Relaxed structures: TaNi4Cu

In TaNi4Cu, every Ta atom was replaced by Hf or W. Each began in the structure of TaNi4Cu, and the atoms and the lattice relaxed within its symmetry.

TaNi4Cu (F-43m), relaxed in optB86b-vdW (VASP):
{"group": "F-43m", "cell": {"a": 6.578}, "sites": [["Cu", "4c", 0.25, 0.25, 0.25], ["Ni", "16e", 0.1245, 0.1245, 0.6245], ["Ta", "4a", 0, 0, 0]]}

TaNi4Cu (F-43m), relaxed in r2SCAN+SOC (our DFT code):
{"group": "F-43m", "cell": {"a": 6.552}, "sites": [["Cu", "4c", 0.25, 0.25, 0.25], ["Ni", "16e", 0.1245, 0.1245, 0.6245], ["Ta", "4a", 0, 0, 0]]}

TaNi4Cu (F-43m), relaxed in TM (VASP):
{"group": "F-43m", "cell": {"a": 6.545}, "sites": [["Cu", "4c", 0.25, 0.25, 0.25], ["Ni", "16e", 0.1245, 0.1245, 0.6245], ["Ta", "4a", 0, 0, 0]]}

HfNi4Cu (F-43m), relaxed in PBEsol (our DFT code):
{"group": "F-43m", "cell": {"a": 6.616}, "sites": [["Cu", "4c", 0.25, 0.25, 0.25], ["Hf", "4a", 0, 0, 0], ["Ni", "16e", 0.1241, 0.1241, 0.6241]]}

HfNi4Cu (F-43m), relaxed in optB86b-vdW (VASP):
{"group": "F-43m", "cell": {"a": 6.655}, "sites": [["Cu", "4c", 0.25, 0.25, 0.25], ["Hf", "4a", 0, 0, 0], ["Ni", "16e", 0.1242, 0.1242, 0.6242]]}

HfNi4Cu (F-43m), relaxed in r2SCAN+SOC (our DFT code):
{"group": "F-43m", "cell": {"a": 6.635}, "sites": [["Cu", "4c", 0.25, 0.25, 0.25], ["Hf", "4a", 0, 0, 0], ["Ni", "16e", 0.1241, 0.1241, 0.6241]]}

HfNi4Cu (F-43m), relaxed in TM (VASP):
{"group": "F-43m", "cell": {"a": 6.619}, "sites": [["Cu", "4c", 0.25, 0.25, 0.25], ["Hf", "4a", 0, 0, 0], ["Ni", "16e", 0.124, 0.124, 0.624]]}

WNi4Cu (F-43m), unstable to distortion according to a learned potential, relaxed in PBEsol (our DFT code):
{"group": "F-43m", "cell": {"a": 6.485}, "sites": [["Cu", "4c", 0.25, 0.25, 0.25], ["Ni", "16e", 0.1249, 0.1249, 0.6249], ["W", "4a", 0, 0, 0]]}

WNi4Cu (F-43m), unstable to distortion according to a learned potential, relaxed in optB86b-vdW (VASP):
{"group": "F-43m", "cell": {"a": 6.522}, "sites": [["Cu", "4c", 0.25, 0.25, 0.25], ["Ni", "16e", 0.1249, 0.1249, 0.6249], ["W", "4a", 0, 0, 0]]}

WNi4Cu (F-43m), unstable to distortion according to a learned potential, relaxed in r2SCAN+SOC (our DFT code):
{"group": "F-43m", "cell": {"a": 6.5}, "sites": [["Cu", "4c", 0.25, 0.25, 0.25], ["Ni", "16e", 0.1249, 0.1249, 0.6249], ["W", "4a", 0, 0, 0]]}

WNi4Cu (F-43m), unstable to distortion according to a learned potential, relaxed in TM (VASP):
{"group": "F-43m", "cell": {"a": 6.496}, "sites": [["Cu", "4c", 0.25, 0.25, 0.25], ["Ni", "16e", 0.1249, 0.1249, 0.6249], ["W", "4a", 0, 0, 0]]}

HfNi4Cu (F-43m), held on the lattice of TaNi4Cu, relaxed in r2SCAN (our DFT code):
{"group": "F-43m", "cell": {"a": 6.553}, "sites": [["Cu", "4c", 0.25, 0.25, 0.25], ["Hf", "4a", 0, 0, 0], ["Ni", "16e", 0.124, 0.124, 0.624]]}

HfNi4Cu (F-43m), held on the lattice of TaNi4Cu, relaxed in PBEsol (our DFT code):
{"group": "F-43m", "cell": {"a": 6.536}, "sites": [["Cu", "4c", 0.25, 0.25, 0.25], ["Hf", "4a", 0, 0, 0], ["Ni", "16e", 0.1241, 0.1241, 0.6241]]}

HfNi4Cu (F-43m), held on the lattice of TaNi4Cu, relaxed in optB86b-vdW (VASP):
{"group": "F-43m", "cell": {"a": 6.578}, "sites": [["Cu", "4c", 0.25, 0.25, 0.25], ["Hf", "4a", 0, 0, 0], ["Ni", "16e", 0.1242, 0.1242, 0.6242]]}

HfNi4Cu (F-43m), held on the lattice of TaNi4Cu, relaxed in r2SCAN+SOC (our DFT code):
{"group": "F-43m", "cell": {"a": 6.552}, "sites": [["Cu", "4c", 0.25, 0.25, 0.25], ["Hf", "4a", 0, 0, 0], ["Ni", "16e", 0.1241, 0.1241, 0.6241]]}

HfNi4Cu (F-43m), held on the lattice of TaNi4Cu, relaxed in TM (VASP):
{"group": "F-43m", "cell": {"a": 6.545}, "sites": [["Cu", "4c", 0.25, 0.25, 0.25], ["Hf", "4a", 0, 0, 0], ["Ni", "16e", 0.1242, 0.1242, 0.6242]]}
